Relaxed structures: ZnTiO3

In ZnTiO3, one Zn atom in 8 was replaced by Pt or Pb. All runs used one cell of 40 atoms, in which the atoms and the lattice relaxed.

ZnTiO3 (R3c), relaxed in r2SCAN+rVV10+SOC:
{"group": "R3c", "cell": {"a": 5.073, "c": 13.689}, "sites": [["O", "18b", 0.0431, 0.3439, 0.2838], ["Ti", "6a", 0, 0, 0.2207], ["Zn", "6a", 0, 0, 0.0001]]}

ZnTiO3 (R3c), relaxed in HISS+SOC:
{"group": "R3c", "cell": {"a": 5.057, "c": 13.631}, "sites": [["O", "18b", 0.0454, 0.3425, 0.2844], ["Ti", "6a", 0, 0, 0.2202], ["Zn", "6a", 0, 0, 0.4988]]}

Pt substituting for Zn in ZnTiO3 (R3c), 1 in 8, relaxed in HSE06:
40
Lattice="0.0855 -6.0639 -4.738 -5.045 -2.8323 4.5793 -5.0596 2.9404 -4.5267" pbc="T T T"
Zn -7.418 -4.51 -6.959
Zn -5.059 -0.219 -6.801
O -4.311 -4.59 -6.279
O -6.58 -2.811 -6.268
O -3.961 -1.777 -6.209
Ti -4.97 -3.147 -5.398
Zn -4.993 -6.002 -4.7
Zn -2.541 -1.578 -4.621
O -8.184 -5.992 -3.998
O -3.078 -6.007 -4.019
O -5.914 -4.312 -4.014
O -8.481 -3.189 -3.983
O -3.415 0.17 -3.95
O -3.558 -3.158 -3.902
O -5.695 -1.482 -3.927
O -5.963 1.379 -3.852
O -0.993 -3.973 -3.832
Ti -7.542 -4.486 -3.123
Ti -2.534 -4.54 -3.069
Ti -5.038 -0.073 -3.031
Zn -4.956 -3.002 -2.313
O -8.991 -1.476 -1.976
O -4.251 -7.491 -1.704
O -6.563 -5.797 -1.742
O -6.837 -3.013 -1.68
O -4.002 -4.647 -1.627
O -1.877 -2.963 -1.56
O -4.098 -1.25 -1.646
O -6.578 -0.126 -1.606
O -1.491 -0.131 -1.595
Ti -7.567 -1.544 -0.871
Ti -5.033 -6.023 -0.775
Ti -2.519 -1.515 -0.707
Zn -2.536 -4.43 -0.03
O -5.683 -4.305 0.506
O -3.388 -2.652 0.653
O -6.009 -1.571 0.671
Ti -5.05 -2.955 1.457
Zn -7.572 -1.352 2.207
Pt -5 -2.846 4.313

Pt substituting for Zn in ZnTiO3 (R3c), 1 in 8, relaxed in PBEsol:
40
Lattice="0.0892 -6.011 -4.7107 -5.0455 -2.8297 4.5851 -5.0549 2.9381 -4.5264" pbc="T T T"
Zn -7.406 -4.449 -6.942
Zn -5.062 -0.212 -6.761
O -4.3 -4.554 -6.252
O -6.578 -2.781 -6.237
O -3.951 -1.745 -6.191
Ti -4.973 -3.103 -5.354
Zn -4.974 -5.951 -4.667
Zn -2.535 -1.541 -4.615
O -8.178 -5.952 -3.999
O -3.071 -5.969 -4
O -5.887 -4.284 -3.973
O -8.461 -3.153 -3.968
O -3.541 -3.105 -3.872
O -5.697 -1.476 -3.93
O -3.408 0.18 -3.937
O -5.933 1.411 -3.857
O -0.975 -3.965 -3.792
Ti -7.522 -4.433 -3.078
Ti -2.546 -4.488 -3.02
Ti -5.032 -0.059 -3.013
Zn -4.959 -2.983 -2.269
O -9.001 -1.478 -1.985
O -4.231 -7.444 -1.71
O -6.569 -5.772 -1.719
O -6.835 -2.986 -1.665
O -4.001 -4.609 -1.598
O -4.106 -1.245 -1.635
O -6.584 -0.103 -1.611
O -1.502 -0.099 -1.606
O -1.868 -2.95 -1.546
Ti -7.584 -1.494 -0.842
Ti -5.044 -6.003 -0.724
Ti -2.517 -1.482 -0.691
Zn -2.538 -4.4 -0.013
O -5.691 -4.298 0.499
O -3.374 -2.647 0.664
O -6.006 -1.553 0.663
Ti -5.044 -2.939 1.467
Zn -7.587 -1.347 2.208
Pt -4.991 -2.829 4.287

Pt substituting for Zn in ZnTiO3 (R3c), 1 in 8, relaxed in r2SCAN:
40
Lattice="0.085 -6.0372 -4.7255 -5.0558 -2.8387 4.5906 -5.0724 2.9468 -4.5402" pbc="T T T"
Zn -7.437 -4.478 -6.967
Zn -5.082 -0.203 -6.8
O -4.313 -4.573 -6.273
O -6.605 -2.799 -6.264
O -3.976 -1.747 -6.215
Ti -4.989 -3.114 -5.39
Zn -4.999 -5.974 -4.692
Zn -2.541 -1.555 -4.635
O -8.194 -5.984 -4.002
O -3.093 -5.994 -4.012
O -5.909 -4.3 -3.994
O -8.488 -3.163 -3.987
O -3.554 -3.122 -3.895
O -5.717 -1.484 -3.937
O -3.418 0.171 -3.947
O -5.97 1.399 -3.857
O -0.982 -3.973 -3.813
Ti -7.549 -4.452 -3.106
Ti -2.55 -4.507 -3.052
Ti -5.048 -0.061 -3.032
Zn -4.978 -2.994 -2.307
O -9.023 -1.481 -1.982
O -4.247 -7.473 -1.704
O -6.592 -5.792 -1.724
O -6.85 -3.006 -1.67
O -4.017 -4.622 -1.615
O -1.874 -2.962 -1.552
O -4.124 -1.257 -1.64
O -6.6 -0.107 -1.609
O -1.506 -0.11 -1.599
Ti -7.599 -1.511 -0.856
Ti -5.052 -6.009 -0.749
Ti -2.535 -1.496 -0.704
Zn -2.538 -4.419 -0.027
O -5.705 -4.31 0.51
O -3.383 -2.661 0.663
O -6.018 -1.557 0.675
Ti -5.056 -2.946 1.466
Zn -7.597 -1.355 2.212
Pt -5.003 -2.844 4.317

Pt substituting for Zn in ZnTiO3 (R3c), 1 in 8, relaxed in r2SCAN+rVV10+SOC:
40
Lattice="0.0804 -6.0049 -4.6874 -5.0527 -2.8438 4.5747 -5.064 2.9433 -4.5241" pbc="T T T"
Zn -7.433 -4.447 -6.916
Zn -5.077 -0.187 -6.762
O -4.316 -4.55 -6.233
O -6.604 -2.776 -6.222
O -3.975 -1.729 -6.187
Ti -4.988 -3.084 -5.349
Zn -4.995 -5.947 -4.645
Zn -2.535 -1.538 -4.605
O -8.181 -5.971 -3.973
O -3.091 -5.971 -3.981
O -5.902 -4.28 -3.96
O -8.481 -3.156 -3.968
O -3.549 -3.101 -3.872
O -5.709 -1.484 -3.918
O -3.415 0.175 -3.927
O -0.98 -3.964 -3.794
O -5.962 1.399 -3.843
Ti -7.539 -4.431 -3.069
Ti -2.547 -4.478 -3.022
Ti -5.043 -0.054 -3.01
Zn -4.981 -2.981 -2.278
O -9.007 -1.477 -1.985
O -4.249 -7.453 -1.689
O -6.593 -5.771 -1.704
O -6.852 -3.001 -1.652
O -4.019 -4.602 -1.598
O -4.124 -1.253 -1.629
O -6.594 -0.105 -1.602
O -1.506 -0.104 -1.591
O -1.874 -2.954 -1.547
Ti -7.598 -1.494 -0.836
Ti -5.05 -5.984 -0.729
Ti -2.535 -1.486 -0.694
Zn -2.54 -4.409 -0.007
O -5.698 -4.311 0.517
O -3.378 -2.657 0.662
O -6.013 -1.561 0.669
Ti -5.048 -2.941 1.471
Zn -7.595 -1.364 2.215
Pt -4.997 -2.852 4.305

Pt substituting for Zn in ZnTiO3 (R3c), 1 in 8, relaxed in HISS+SOC:
40
Lattice="0.077 -6.0009 -4.672 -5.0334 -2.8417 4.5564 -5.0444 2.9375 -4.5078" pbc="T T T"
Zn -7.421 -4.455 -6.865
Zn -5.049 -0.187 -6.738
O -4.312 -4.542 -6.216
O -6.57 -2.769 -6.216
O -3.957 -1.739 -6.168
Ti -4.967 -3.091 -5.335
Zn -4.985 -5.943 -4.615
Zn -2.538 -1.543 -4.567
O -3.075 -5.959 -3.968
O -5.902 -4.268 -3.97
O -8.457 -3.163 -3.957
O -8.149 -5.963 -3.948
O -3.544 -3.122 -3.87
O -5.672 -1.473 -3.903
O -3.409 0.18 -3.923
O -0.988 -3.931 -3.802
O -5.956 1.368 -3.827
Ti -7.523 -4.44 -3.068
Ti -2.517 -4.482 -3.025
Ti -5.029 -0.055 -2.997
Zn -4.956 -2.974 -2.274
O -8.969 -1.46 -1.964
O -4.262 -7.451 -1.654
O -6.552 -5.752 -1.713
O -6.832 -2.994 -1.661
O -3.998 -4.606 -1.608
O -4.095 -1.245 -1.63
O -6.565 -0.125 -1.599
O -1.488 -0.132 -1.581
O -1.878 -2.948 -1.547
Ti -7.558 -1.517 -0.839
Ti -5.023 -5.948 -0.744
Ti -2.525 -1.498 -0.69
Zn -2.525 -4.406 0.007
O -5.667 -4.291 0.506
O -3.383 -2.65 0.651
O -5.991 -1.574 0.664
Ti -5.035 -2.942 1.462
Zn -7.555 -1.368 2.219
Pt -4.989 -2.867 4.313

Pb substituting for Zn in ZnTiO3 (R3c), 1 in 8, relaxed in HSE06:
{"group": "R3", "cell": {"a": 10.322, "c": 13.716}, "sites": [["O", "9b", 0.0049, 0.6935, 0.4497], ["O", "9b", 0.0077, 0.1882, 0.4503], ["O", "9b", 0.0081, 0.7822, 0.9486], ["O", "9b", 0.0121, 0.8574, 0.619], ["O", "9b", 0.0232, 0.3553, 0.6189], ["O", "9b", 0.0234, 0.1706, 0.1183], ["O", "9b", 0.1642, 0.1433, 0.285], ["O", "9b", 0.1678, 0.0214, 0.7896], ["Pb", "3a", 0, 0, 0.9746], ["Ti", "3a", 0, 0, 0.2208], ["Ti", "3a", 0, 0, 0.7243], ["Ti", "9b", 0.013, 0.5088, 0.2209], ["Ti", "9b", 0.168, 0.8293, 0.0547], ["Zn", "3a", 0, 0, 0.4988], ["Zn", "9b", 0.0023, 0.5007, 0.9988], ["Zn", "9b", 0.1675, 0.8318, 0.8323]]}

Pb substituting for Zn in ZnTiO3 (R3c), 1 in 8, relaxed in PBEsol:
{"group": "R3", "cell": {"a": 10.305, "c": 13.681}, "sites": [["O", "9b", 0.0059, 0.6926, 0.4496], ["O", "9b", 0.0083, 0.1871, 0.4504], ["O", "9b", 0.0088, 0.7826, 0.9486], ["O", "9b", 0.0104, 0.8564, 0.6199], ["O", "9b", 0.0212, 0.3542, 0.6193], ["O", "9b", 0.0218, 0.1699, 0.118], ["O", "9b", 0.1641, 0.1448, 0.285], ["O", "9b", 0.1683, 0.0203, 0.7908], ["Pb", "3a", 0, 0, 0.9736], ["Ti", "3a", 0, 0, 0.2197], ["Ti", "3a", 0, 0, 0.7247], ["Ti", "9b", 0.0135, 0.5081, 0.2205], ["Ti", "9b", 0.1677, 0.8291, 0.054], ["Zn", "3a", 0, 0, 0.4992], ["Zn", "9b", 0.0024, 0.5008, 0.9988], ["Zn", "9b", 0.1673, 0.8309, 0.8316]]}

Pb substituting for Zn in ZnTiO3 (R3c), 1 in 8, relaxed in r2SCAN:
{"group": "R3", "cell": {"a": 10.331, "c": 13.731}, "sites": [["O", "9b", 0.0055, 0.6924, 0.4494], ["O", "9b", 0.0083, 0.187, 0.4502], ["O", "9b", 0.0089, 0.7831, 0.9482], ["O", "9b", 0.0102, 0.8562, 0.6191], ["O", "9b", 0.0215, 0.3541, 0.619], ["O", "9b", 0.0218, 0.1703, 0.1183], ["O", "9b", 0.1642, 0.1449, 0.285], ["O", "9b", 0.1683, 0.0202, 0.7899], ["Pb", "3a", 0, 0, 0.9746], ["Ti", "3a", 0, 0, 0.2206], ["Ti", "3a", 0, 0, 0.7245], ["Ti", "9b", 0.0133, 0.5086, 0.2208], ["Ti", "9b", 0.1681, 0.8293, 0.0546], ["Zn", "3a", 0, 0, 0.4994], ["Zn", "9b", 0.0023, 0.5007, 0.9991], ["Zn", "9b", 0.1672, 0.8312, 0.8323]]}

Pb substituting for Zn in ZnTiO3 (R3c), 1 in 8, relaxed in r2SCAN+rVV10+SOC:
{"group": "R3", "cell": {"a": 10.308, "c": 13.661}, "sites": [["O", "9b", 0, 0.3124, 0.9527], ["O", "9b", 0.0059, 0.6926, 0.4497], ["O", "9b", 0.0083, 0.187, 0.4505], ["O", "9b", 0.0088, 0.7831, 0.9488], ["O", "9b", 0.0104, 0.8564, 0.6195], ["O", "9b", 0.0215, 0.1697, 0.1184], ["O", "9b", 0.1644, 0.145, 0.2852], ["O", "9b", 0.1688, 0.0204, 0.7902], ["Pb", "3a", 0, 0, 0.9738], ["Ti", "3a", 0, 0, 0.22], ["Ti", "3a", 0, 0, 0.7242], ["Ti", "9b", 0.0131, 0.5079, 0.2205], ["Ti", "9b", 0.168, 0.8293, 0.0542], ["Zn", "3a", 0, 0, 0.4991], ["Zn", "9b", 0.0023, 0.501, 0.9986], ["Zn", "9b", 0.167, 0.8308, 0.8315]]}

Pb substituting for Zn in ZnTiO3 (R3c), 1 in 8, relaxed in HISS+SOC:
{"group": "R3", "cell": {"a": 10.272, "c": 13.617}, "sites": [["O", "9b", 0.0049, 0.6937, 0.4503], ["O", "9b", 0.0077, 0.188, 0.4511], ["O", "9b", 0.0081, 0.7821, 0.9493], ["O", "9b", 0.0123, 0.8575, 0.6198], ["O", "9b", 0.0226, 0.3551, 0.6197], ["O", "9b", 0.0229, 0.17, 0.1187], ["O", "9b", 0.1642, 0.1432, 0.2856], ["O", "9b", 0.1681, 0.0215, 0.7905], ["Pb", "3a", 0, 0, 0.9738], ["Ti", "3a", 0, 0, 0.2199], ["Ti", "3a", 0, 0, 0.7234], ["Ti", "9b", 0.0123, 0.5083, 0.2203], ["Ti", "9b", 0.1684, 0.8295, 0.0539], ["Zn", "3a", 0, 0, 0.4979], ["Zn", "9b", 0.0023, 0.5012, 0.9973], ["Zn", "9b", 0.1669, 0.8313, 0.8308]]}
